Relaxed structures: KLiTa2O6

One point defect at a time was put into KLiTa2O6: Ta vacancy (site 1 of 2); Ta vacancy (site 2 of 2); Li-on-Ta antisite (site 2 of 2). The perfect cell has 30 atoms. Its lattice was held, and the atoms relaxed.

A neutral Li-on-Ta antisite (site 2 of 2) in KLiTa2O6 (R3), 30-atom cell, spin-polarized, relaxed in PBEsol (VASP):
30
Lattice="-5.5419 0 0 2.7709 -4.7994 0 0 0 13.89" pbc="T T T"
Ta 0 0 0.073
O -3.094 -3.191 1.031
O -1.231 -1.085 1.031
O -3.987 -0.524 1.031
Li 0 -3.2 1.857
Ta -2.771 -1.6 2.304
O 0.159 -4.741 3.24
O -1.415 -2.567 3.24
O 1.256 -2.291 3.24
K 0 0 3.526
Ta 0 -3.2 4.695
O -0.987 -4.517 5.604
O 1.635 -3.396 5.604
O -0.647 -1.686 5.604
Li -2.771 -1.6 6.145
Li 0 0 6.475
O -2.611 -2.864 7.932
O -3.946 -1.106 7.932
O -1.756 -0.829 7.932
K 0 -3.2 7.986
Ta -2.771 -1.6 9.52
O -0.48 -4.757 10.361
O 1.589 -2.837 10.361
O -1.109 -2.005 10.361
Li 0 0 11.128
Ta 0 -3.2 11.63
O 1.334 -4.18 12.591
O -1.516 -3.864 12.591
O 0.183 -1.554 12.591
K -2.771 -1.6 12.808
